Relaxed structures: Ba2IrO4

In Ba2IrO4, a fraction x of the Ba atoms was replaced by Sr. Every composition used one cell of 14 atoms with 4 of these sites, and the atoms and the lattice relaxed.

Ba2IrO4 (I4/mmm), relaxed in r2SCAN (VASP):
{"group": "I4/mmm", "cell": {"a": 4.025, "c": 13.344}, "sites": [["Ba", "4e", 0, 0, 0.355], ["Ir", "2a", 0, 0, 0], ["O", "4c", 0, 0.5, 0], ["O", "4e", 0, 0, 0.155]]}

Ba3SrIr2O8 (Amm2), unstable to distortion according to a learned potential, relaxed in r2SCAN (VASP):
{"group": "Amm2", "cell": {"a": 5.659, "b": 5.659, "c": 13.18}, "sites": [["Ba", "2a", 0, 0, 0.3542], ["Ba", "2a", 0, 0, 0.6465], ["Ba", "2b", 0.5, 0, 0.1477], ["Ir", "2a", 0, 0, 0.9998], ["Ir", "2b", 0.5, 0, 0.5019], ["O", "2a", 0, 0, 0.1556], ["O", "2a", 0, 0, 0.843], ["O", "2b", 0.5, 0, 0.3458], ["O", "2b", 0.5, 0, 0.6614], ["O", "8f", 0.2575, 0.2425, 0.996], ["Sr", "2b", 0.5, 0, 0.86]]}

Ba3SrIr2O8 (Amm2), unstable to distortion according to a learned potential, relaxed in PBEsol (VASP):
{"group": "Amm2", "cell": {"a": 5.617, "b": 5.617, "c": 13.034}, "sites": [["Ba", "2a", 0, 0, 0.3544], ["Ba", "2a", 0, 0, 0.6468], ["Ba", "2b", 0.5, 0, 0.1479], ["Ir", "2a", 0, 0, 0.0004], ["Ir", "2b", 0.5, 0, 0.5025], ["O", "2a", 0, 0, 0.1569], ["O", "2a", 0, 0, 0.8425], ["O", "2b", 0.5, 0, 0.3454], ["O", "2b", 0.5, 0, 0.6621], ["O", "8f", 0.2584, 0.2416, 0.9955], ["Sr", "2b", 0.5, 0, 0.8591]]}

BaSrIrO4 (Cmcm), unstable to distortion according to a learned potential, relaxed in PBEsol (VASP):
{"group": "Cmcm", "cell": {"a": 5.585, "b": 12.887, "c": 5.59}, "sites": [["Ba", "4c", 0, 0.1019, 0.25], ["Ir", "4c", 0, 0.2522, 0.75], ["O", "4c", 0, 0.0946, 0.75], ["O", "4c", 0, 0.4138, 0.75], ["O", "8d", 0.25, 0.25, 0], ["Sr", "4c", 0, 0.3933, 0.25]]}

BaSr3Ir2O8 (Amm2), unstable to distortion according to a learned potential, relaxed in PBEsol (VASP):
{"group": "Amm2", "cell": {"a": 5.556, "b": 5.556, "c": 12.725}, "sites": [["Ba", "2b", 0.5, 0, 0.1491], ["Ir", "2a", 0, 0, 0.0008], ["Ir", "2b", 0.5, 0, 0.503], ["O", "2a", 0, 0, 0.1621], ["O", "2a", 0, 0, 0.8379], ["O", "2b", 0.5, 0, 0.3433], ["O", "2b", 0.5, 0, 0.6651], ["O", "8f", 0.243, 0.2429, 0.4951], ["Sr", "2a", 0, 0, 0.3558], ["Sr", "2a", 0, 0, 0.646], ["Sr", "2b", 0.5, 0, 0.8566]]}
